Computed properties of Mn3Co5 (Pmm2)

This crystal was derived from Rh3Co5 (Pmm2; itself made from Co by substitution) by replacing Rh by Ir, then replacing Ir by Mn.

PBEsol: plane-wave DFT (VASP), gave the structure
MACE-MPA-0: machine-learned potential, relaxed for itself
r2SCAN: meta-GGA DFT (VASP), at the PBEsol geometry

Computing times, on virtual CPUs of a shared Intel Xeon server
Method | k-points | One run
PBEsol (VASP) | 15×5×9 | not given
r2SCAN (VASP) | 15×5×9 | not given
MACE-MPA-0 | n/a | under 1 s on 1 CPU
PBEsol+DMFT (w2dynamics) | 14×8×4 | 16 min on 16 CPUs
One run is the wall time to compute the 8-atom cell from scratch, at fixed geometry with those k-points, plus any analysis of its bands, orbitals and charges, which differs between methods. DMFT's k-points and times are for primitive cells, which can have fewer atoms, and one run covers its bands and all the iterations of its loop.

The formation energy's elemental references include antiferromagnetic fcc Mn. The density of states is a broadened average over interpolated bands, and can be 20% or more from the value at the Fermi level itself. The spins were started parallel, and another order may lie lower.

The crystal is orthorhombic (Pmm2). Its primitive cell in POSCAR format:
Mn3Co5
1.0
2.4197 0 0
0 7.7664 0
0 0 4.2509
Co Mn
5 3
Direct
0.5 0 0.6659
0 0.253 0.8348
0 0.747 0.8348
0 0 0.1674
0 0.5 0.1621
0.5 0.5 0.6613
0.5 0.2516 0.3369
0.5 0.7484 0.3369

Property | Method and value
Formation energy (eV/atom) | PBEsol gives −0.021, MACE-MPA-0 gives 0.018
Spin moment per atom (μB) | PBEsol gives 0.22, r2SCAN gives 2.08
Volume per atom (Å³) | PBEsol gives 9.99, MACE-MPA-0 gives 10.72
Bulk modulus (GPa) | MACE-MPA-0 gives 114
Density of states at E_F (states/eV per atom) | PBEsol gives 1.25, r2SCAN gives 1.31

It has no band gap in PBEsol, and the states at the Fermi level are mainly Co d and Mn d. Dynamical mean-field theory (PBEsol+DMFT in w2dynamics; U = 7.3 eV and J = 0.88 eV on Co d; U = 6 eV and J = 0.76 eV on Mn d) describes the paramagnet at 600 K. Such results depend on U and J. The paramagnet is a Fermi liquid. It has a mass enhancement of 1.6 and no large unscreened d moment.

At 0 K, MACE-MPA-0 finds no imaginary vibration in a supercell of 64 atoms.